Relaxed structures: TaC

The outermost plane of Ta on both faces of a (001) film of TaC was replaced by V, Nb or Hf. The film has 10 atoms in its cell. They relaxed, at the in-plane lattice that an earlier step gave it.

A (001) film of TaC, about 11 Å thick, with V for the outermost Ta, relaxed in PBEsol (Quantum ESPRESSO):
10
Lattice="3.1562 0 0 0 3.1562 0 0 0 22.0746" pbc="T T F"
C 0 0 6.658
V 1.578 1.578 6.841
Ta 0 0 8.813
C 1.578 1.578 8.811
C 0 0 11.037
Ta 1.578 1.578 11.037
Ta 0 0 13.261
C 1.578 1.578 13.264
V 1.578 1.578 15.233
C 0 0 15.417

A (001) film of TaC, about 11 Å thick, with Nb for the outermost Ta, relaxed in PBEsol (Quantum ESPRESSO):
10
Lattice="3.1562 0 0 0 3.1562 0 0 0 22.0746" pbc="T T F"
C 0 0 6.561
Nb 1.578 1.578 6.728
Ta 0 0 8.819
C 1.578 1.578 8.822
C 0 0 11.037
Ta 1.578 1.578 11.037
Ta 0 0 13.256
C 1.578 1.578 13.252
Nb 1.578 1.578 15.347
C 0 0 15.514

A (001) film of TaC, about 11 Å thick, with Hf for the outermost Ta, relaxed in PBEsol (Quantum ESPRESSO):
10
Lattice="3.1562 0 0 0 3.1562 0 0 0 22.0746" pbc="T T F"
C 0 0 6.574
Hf 1.578 1.578 6.63
Ta 0 0 8.85
C 1.578 1.578 8.81
C 0 0 11.037
Ta 1.578 1.578 11.037
Ta 0 0 13.225
C 1.578 1.578 13.265
Hf 1.578 1.578 15.444
C 0 0 15.5
